Relaxed structures: Ir2Co3

The amount of Ni in Ir2Co3 was varied, by putting it in place of one Ir atom (site 1 of 2) in cells of 30 and 10 atoms. In each cell the atoms and the lattice relaxed.

Ir2Co3 (P-6m2), spin-polarized, relaxed in PBEsol:
{"group": "P-6m2", "cell": {"a": 2.626, "c": 20.337}, "sites": [["Co", "1d", "1/3", "2/3", 0.5], ["Co", "1e", "2/3", "1/3", 0], ["Co", "2h", "1/3", "2/3", 0.0935], ["Co", "2h", "1/3", "2/3", 0.297], ["Ir", "2i", "2/3", "1/3", 0.1958], ["Ir", "2i", "2/3", "1/3", 0.3984]]}

Ni substituting for Ir (site 1 of 2) in Ir2Co3 (P-6m2), 8.33% Ni, spin-polarized, relaxed in PBEsol:
{"group": "P31m", "cell": {"a": 4.521, "c": 20.35}, "sites": [["Co", "1a", 0, 0, 0.0003], ["Co", "2b", "1/3", "2/3", 0.0016], ["Co", "3c", 0, 0.6659, 0.9073], ["Co", "3c", 0, 0.6664, 0.4994], ["Co", "3c", 0, 0.667, 0.703], ["Co", "3c", 0, 0.6692, 0.2954], ["Co", "3c", 0, 0.6727, 0.0948], ["Ir", "1a", 0, 0, 0.3976], ["Ir", "1a", 0, 0, 0.6011], ["Ir", "1a", 0, 0, 0.8046], ["Ir", "2b", "1/3", "2/3", 0.1952], ["Ir", "2b", "1/3", "2/3", 0.3975], ["Ir", "2b", "1/3", "2/3", 0.6013], ["Ir", "2b", "1/3", "2/3", 0.8047], ["Ni", "1a", 0, 0, 0.1958]]}

Ni substituting for Ir (site 1 of 2) in Ir2Co3 (P-6m2), 25% Ni, spin-polarized, relaxed in PBEsol:
10
Lattice="2.2526 1.3006 0 -2.2526 1.3006 0 0 0 20.1418" pbc="T T T"
Co 0.751 1.301 0.095
Co -0.751 1.301 1.997
Ni 0.751 1.301 3.929
Co -0.751 1.301 5.853
Ir 0.751 1.301 7.939
Co -0.751 1.301 10.015
Ir 0.751 1.301 12.091
Co -0.751 1.301 14.163
Ir 0.751 1.301 16.233
Co -0.751 1.301 18.322
